Relaxed structures: Mg3Sc2Co2

A uniaxial stress strained Mg3Sc2Co2 along [001]. Positive strain is tensile. Indices refer to the conventional cell of the ordered crystal (C2/m). The atoms and the rest of the lattice relaxed, so that the only stress is the imposed one.

Mg3Sc2Co2 (C2/m), relaxed in r2SCAN (VASP):
{"group": "C2/m", "cell": {"a": 9.652, "b": 4.012, "c": 6.707, "beta": 97.98}, "sites": [["Co", "4i", 0.0798, 0, 0.6284], ["Mg", "2a", 0, 0, 0], ["Mg", "4i", 0.1854, 0.5, 0.8501], ["Sc", "4i", 0.1325, 0.5, 0.3815]]}

Mg3Sc2Co2 (C2/m), -0.8% uniaxial strain along [001], relaxed in r2SCAN (VASP):
{"group": "C2/m", "cell": {"a": 9.658, "b": 4.031, "c": 6.653, "beta": 97.97}, "sites": [["Co", "4i", 0.0804, 0, 0.6284], ["Mg", "2a", 0, 0, 0], ["Mg", "4i", 0.1852, 0.5, 0.8511], ["Sc", "4i", 0.1329, 0.5, 0.3813]]}

Mg3Sc2Co2 (C2/m), -0.8% uniaxial strain along [001], relaxed in PBEsol (VASP):
{"group": "C2/m", "cell": {"a": 9.607, "b": 3.972, "c": 6.674, "beta": 97.61}, "sites": [["Co", "4i", 0.0816, 0, 0.6278], ["Mg", "2a", 0, 0, 0], ["Mg", "4i", 0.1866, 0.5, 0.8485], ["Sc", "4i", 0.1322, 0.5, 0.3831]]}

Mg3Sc2Co2 (C2/m), -1.6% uniaxial strain along [001], relaxed in r2SCAN (VASP):
{"group": "C2/m", "cell": {"a": 9.663, "b": 4.05, "c": 6.599, "beta": 97.97}, "sites": [["Co", "4i", 0.081, 0, 0.6284], ["Mg", "2a", 0, 0, 0], ["Mg", "4i", 0.1849, 0.5, 0.8521], ["Sc", "4i", 0.1332, 0.5, 0.381]]}

Mg3Sc2Co2 (C2/m), -1.6% uniaxial strain along [001], relaxed in PBEsol (VASP):
{"group": "C2/m", "cell": {"a": 9.613, "b": 3.99, "c": 6.62, "beta": 97.61}, "sites": [["Co", "4i", 0.0822, 0, 0.6277], ["Mg", "2a", 0, 0, 0], ["Mg", "4i", 0.1863, 0.5, 0.8496], ["Sc", "4i", 0.1325, 0.5, 0.3828]]}

Mg3Sc2Co2 (C2/m), -2.4% uniaxial strain along [001], relaxed in r2SCAN (VASP):
{"group": "C2/m", "cell": {"a": 9.67, "b": 4.069, "c": 6.546, "beta": 98.0}, "sites": [["Co", "4i", 0.0816, 0, 0.6283], ["Mg", "2a", 0, 0, 0], ["Mg", "4i", 0.1847, 0.5, 0.8531], ["Sc", "4i", 0.1335, 0.5, 0.3807]]}

Mg3Sc2Co2 (C2/m), -2.4% uniaxial strain along [001], relaxed in PBEsol (VASP):
{"group": "C2/m", "cell": {"a": 9.619, "b": 4.009, "c": 6.566, "beta": 97.62}, "sites": [["Co", "4i", 0.0828, 0, 0.6276], ["Mg", "2a", 0, 0, 0], ["Mg", "4i", 0.186, 0.5, 0.8506], ["Sc", "4i", 0.1328, 0.5, 0.3825]]}

Mg3Sc2Co2 (C2/m), -2.4% uniaxial strain along [001], other dimensions held, relaxed in r2SCAN (VASP):
{"group": "C2/m", "cell": {"a": 9.648, "b": 4.012, "c": 6.546, "beta": 97.8}, "sites": [["Co", "4i", 0.0813, 0, 0.6288], ["Mg", "2a", 0, 0, 0], ["Mg", "4i", 0.1854, 0.5, 0.853], ["Sc", "4i", 0.133, 0.5, 0.3799]]}

Mg3Sc2Co2 (C2/m), -2.4% uniaxial strain along [001], other dimensions held, relaxed in PBEsol (VASP):
{"group": "C2/m", "cell": {"a": 9.597, "b": 3.952, "c": 6.566, "beta": 97.43}, "sites": [["Co", "4i", 0.0825, 0, 0.6281], ["Mg", "2a", 0, 0, 0], ["Mg", "4i", 0.1868, 0.5, 0.8506], ["Sc", "4i", 0.1322, 0.5, 0.3817]]}
